Relaxed structures: BeCu2SiTeSe3

The Si and Cu atoms of BeCu2SiTeSe3 were arranged in different patterns on the sites that they share. All patterns used one cell of 16 atoms with 6 of these sites, and the atoms and the lattice relaxed.

BeCu2SiTeSe3 (P1), P1 order with 67% unlike pairs, relaxed in PBEsol (VASP):
16
Lattice="2.7639 2.7366 -5.3529 2.7431 2.8084 5.3858 5.5264 -5.5637 -0.0563" pbc="T T T"
Se 6.891 -1.325 -4.101
Se 4.182 1.25 -4.076
Se 9.598 -1.46 -1.35
Se 4.082 -1.45 -1.339
Te 1.433 1.418 -1.271
Te 6.95 1.409 -1.283
Be 2.839 -2.702 0.028
Be 8.356 -2.712 0.017
Cu 10.95 -0.091 0.046
Cu 5.434 -0.081 0.058
Se 6.935 -1.495 1.265
Se 4.117 1.492 1.297
Si 5.574 -2.828 2.612
Cu 2.685 0.072 2.603
Cu 8.202 0.063 2.591
Si 5.564 2.726 2.657

BeCu2SiTeSe3 (Cm), relaxed in PBEsol (VASP):
{"group": "Cm", "cell": {"a": 7.72, "b": 7.597, "c": 6.813, "beta": 124.32}, "sites": [["Be", "2a", 0.0064, 0.5, 0.9874], ["Cu", "4b", 0.0074, 0.2325, 0.512], ["Se", "2a", 0.3587, 0.5, 0.2292], ["Se", "4b", 0.3787, 0.2464, 0.7545], ["Si", "2a", 0.4882, 0.5, 0.9928], ["Te", "2a", 0.3837, 0, 0.2505]]}

BeCu2SiTeSe3 (P1), P1 order with 50% unlike pairs, relaxed in PBEsol (VASP):
16
Lattice="2.7017 2.7531 -5.5034 2.7895 2.7742 5.5665 5.5039 -5.4648 -0.0767" pbc="T T T"
Se 4.134 1.32 -4.172
Se 6.816 -1.273 -4.142
Se 4.08 -1.404 -1.37
Te 1.515 1.446 -1.385
Se 9.561 -1.359 -1.337
Te 6.825 1.457 -1.307
Be 2.845 -2.569 -0.114
Cu 5.347 -0.072 0.066
Si 0.087 -0.002 0.061
Be 2.759 2.74 0.242
Se 6.934 -1.356 1.317
Se 4.113 1.5 1.312
Cu 2.712 0.144 2.618
Si 5.629 -2.652 2.706
Cu 5.584 2.633 2.722
Cu 8.165 0.071 2.768
